Relaxed structures: CsRbTe

Biaxial strain was applied to CsRbTe in the (001) plane. Positive strain is tensile. The atoms and the rest of the lattice relaxed, so that the only stress is the imposed one.

CsRbTe (P4/nmm), relaxed in PBEsol+D3(BJ)-ATM (our DFT code):
{"group": "P4/nmm", "origin": 2, "cell": {"a": 5.96, "c": 8.45}, "sites": [["Cs", "2a", 0.25, 0.75, 0], ["Rb", "2b", 0.25, 0.75, 0.5], ["Te", "2c", 0.25, 0.25, 0.7369]]}

CsRbTe (P4/nmm), -3% biaxial strain in the (001) plane, relaxed in r2SCAN (our DFT code):
{"group": "P4/nmm", "origin": 2, "cell": {"a": 6.001, "c": 9.008}, "sites": [["Cs", "2a", 0.25, 0.75, 0], ["Rb", "2b", 0.25, 0.75, 0.5], ["Te", "2c", 0.25, 0.25, 0.7369]]}

CsRbTe (P4/nmm), -3% biaxial strain in the (001) plane, relaxed in PBEsol (VASP):
{"group": "P4/nmm", "origin": 2, "cell": {"a": 5.907, "c": 8.855}, "sites": [["Cs", "2a", 0.25, 0.75, 0], ["Rb", "2b", 0.25, 0.75, 0.5], ["Te", "2c", 0.25, 0.25, 0.7383]]}

CsRbTe (P4/nmm), -3% biaxial strain in the (001) plane, relaxed in PBEsol+D3(BJ)-ATM (our DFT code):
{"group": "P4/nmm", "origin": 2, "cell": {"a": 5.781, "c": 8.712}, "sites": [["Cs", "2a", 0.25, 0.75, 0], ["Rb", "2b", 0.25, 0.75, 0.5], ["Te", "2c", 0.25, 0.25, 0.7378]]}

CsRbTe (P4/nmm), -1.5% biaxial strain in the (001) plane, relaxed in r2SCAN (our DFT code):
{"group": "P4/nmm", "origin": 2, "cell": {"a": 6.094, "c": 8.886}, "sites": [["Cs", "2a", 0.25, 0.75, 0], ["Rb", "2b", 0.25, 0.75, 0.5], ["Te", "2c", 0.25, 0.25, 0.7365]]}

CsRbTe (P4/nmm), -1.5% biaxial strain in the (001) plane, relaxed in PBEsol (VASP):
{"group": "P4/nmm", "origin": 2, "cell": {"a": 5.998, "c": 8.739}, "sites": [["Cs", "2a", 0.25, 0.75, 0], ["Rb", "2b", 0.25, 0.75, 0.5], ["Te", "2c", 0.25, 0.25, 0.738]]}

CsRbTe (P4/nmm), -1.5% biaxial strain in the (001) plane, relaxed in PBEsol+D3(BJ)-ATM (our DFT code):
{"group": "P4/nmm", "origin": 2, "cell": {"a": 5.871, "c": 8.58}, "sites": [["Cs", "2a", 0.25, 0.75, 0], ["Rb", "2b", 0.25, 0.75, 0.5], ["Te", "2c", 0.25, 0.25, 0.7374]]}

CsRbTe (P4/nmm), +1.5% biaxial strain in the (001) plane, relaxed in r2SCAN (our DFT code):
{"group": "P4/nmm", "origin": 2, "cell": {"a": 6.279, "c": 8.652}, "sites": [["Cs", "2a", 0.25, 0.75, 0], ["Rb", "2b", 0.25, 0.75, 0.5], ["Te", "2c", 0.25, 0.25, 0.7358]]}

CsRbTe (P4/nmm), +1.5% biaxial strain in the (001) plane, relaxed in PBEsol (VASP):
{"group": "P4/nmm", "origin": 2, "cell": {"a": 6.181, "c": 8.52}, "sites": [["Cs", "2a", 0.25, 0.75, 0], ["Rb", "2b", 0.25, 0.75, 0.5], ["Te", "2c", 0.25, 0.25, 0.7375]]}

CsRbTe (P4/nmm), +1.5% biaxial strain in the (001) plane, relaxed in PBEsol+D3(BJ)-ATM (our DFT code):
{"group": "P4/nmm", "origin": 2, "cell": {"a": 6.05, "c": 8.324}, "sites": [["Cs", "2a", 0.25, 0.75, 0], ["Rb", "2b", 0.25, 0.75, 0.5], ["Te", "2c", 0.25, 0.25, 0.7365]]}

CsRbTe (P4/nmm), +3% biaxial strain in the (001) plane, relaxed in r2SCAN (our DFT code):
{"group": "P4/nmm", "origin": 2, "cell": {"a": 6.372, "c": 8.542}, "sites": [["Cs", "2a", 0.25, 0.75, 0], ["Rb", "2b", 0.25, 0.75, 0.5], ["Te", "2c", 0.25, 0.25, 0.7355]]}

CsRbTe (P4/nmm), +3% biaxial strain in the (001) plane, relaxed in PBEsol (VASP):
{"group": "P4/nmm", "origin": 2, "cell": {"a": 6.272, "c": 8.421}, "sites": [["Cs", "2a", 0.25, 0.75, 0], ["Rb", "2b", 0.25, 0.75, 0.5], ["Te", "2c", 0.25, 0.25, 0.7373]]}

CsRbTe (P4/nmm), +3% biaxial strain in the (001) plane, relaxed in PBEsol+D3(BJ)-ATM (our DFT code):
{"group": "P4/nmm", "origin": 2, "cell": {"a": 6.139, "c": 8.204}, "sites": [["Cs", "2a", 0.25, 0.75, 0], ["Rb", "2b", 0.25, 0.75, 0.5], ["Te", "2c", 0.25, 0.25, 0.7361]]}

CsRbTe (P4/nmm), +3% biaxial strain in the (001) plane, other dimensions held, relaxed in r2SCAN (our DFT code):
{"group": "P4/nmm", "origin": 2, "cell": {"a": 6.372, "c": 8.767}, "sites": [["Cs", "2a", 0.25, 0.75, 0], ["Rb", "2b", 0.25, 0.75, 0.5], ["Te", "2c", 0.25, 0.25, 0.7364]]}

CsRbTe (P4/nmm), +3% biaxial strain in the (001) plane, other dimensions held, relaxed in PBEsol (VASP):
{"group": "P4/nmm", "origin": 2, "cell": {"a": 6.272, "c": 8.627}, "sites": [["Cs", "2a", 0.25, 0.75, 0], ["Rb", "2b", 0.25, 0.75, 0.5], ["Te", "2c", 0.25, 0.25, 0.738]]}

CsRbTe (P4/nmm), +3% biaxial strain in the (001) plane, other dimensions held, relaxed in PBEsol+D3(BJ)-ATM (our DFT code):
{"group": "P4/nmm", "origin": 2, "cell": {"a": 6.139, "c": 8.45}, "sites": [["Cs", "2a", 0.25, 0.75, 0], ["Rb", "2b", 0.25, 0.75, 0.5], ["Te", "2c", 0.25, 0.25, 0.7371]]}
